Relaxed structures: ZnSiSb2

A uniaxial stress strained ZnSiSb2 along [0001]. Positive strain is tensile. Indices refer to the conventional cell of the ordered crystal (P3m1). The atoms and the rest of the lattice relaxed, so that the only stress is the imposed one.

ZnSiSb2 (P3m1), relaxed in PBE (VASP):
{"group": "P3m1", "cell": {"a": 4.318, "c": 7.093}, "sites": [["Sb", "1a", 0, 0, 0.8841], ["Sb", "1c", "2/3", "1/3", 0.3667], ["Si", "1a", 0, 0, 0.5201], ["Zn", "1c", "2/3", "1/3", 0.9792]]}

ZnSiSb2 (P3m1), +1.2% uniaxial strain along [0001], relaxed in PBE (VASP):
{"group": "P3m1", "cell": {"a": 4.308, "c": 7.178}, "sites": [["Sb", "1a", 0, 0, 0.8819], ["Sb", "1c", "2/3", "1/3", 0.367], ["Si", "1a", 0, 0, 0.5208], ["Zn", "1c", "2/3", "1/3", 0.9803]]}

ZnSiSb2 (P3m1), +2.4% uniaxial strain along [0001], relaxed in PBE (VASP):
{"group": "P3m1", "cell": {"a": 4.299, "c": 7.264}, "sites": [["Sb", "1a", 0, 0, 0.8798], ["Sb", "1c", "2/3", "1/3", 0.3674], ["Si", "1a", 0, 0, 0.5215], ["Zn", "1c", "2/3", "1/3", 0.9812]]}

ZnSiSb2 (P3m1), +3.6% uniaxial strain along [0001], relaxed in PBE (VASP):
{"group": "P3m1", "cell": {"a": 4.291, "c": 7.349}, "sites": [["Sb", "1a", 0, 0, 0.8779], ["Sb", "1c", "2/3", "1/3", 0.368], ["Si", "1a", 0, 0, 0.5223], ["Zn", "1c", "2/3", "1/3", 0.9818]]}

ZnSiSb2 (P3m1), +3.6% uniaxial strain along [0001], other dimensions held, relaxed in PBE (VASP):
{"group": "P3m1", "cell": {"a": 4.318, "c": 7.349}, "sites": [["Sb", "1a", 0, 0, 0.8789], ["Sb", "1c", "2/3", "1/3", 0.3687], ["Si", "1a", 0, 0, 0.5226], ["Zn", "1c", "2/3", "1/3", 0.9798]]}
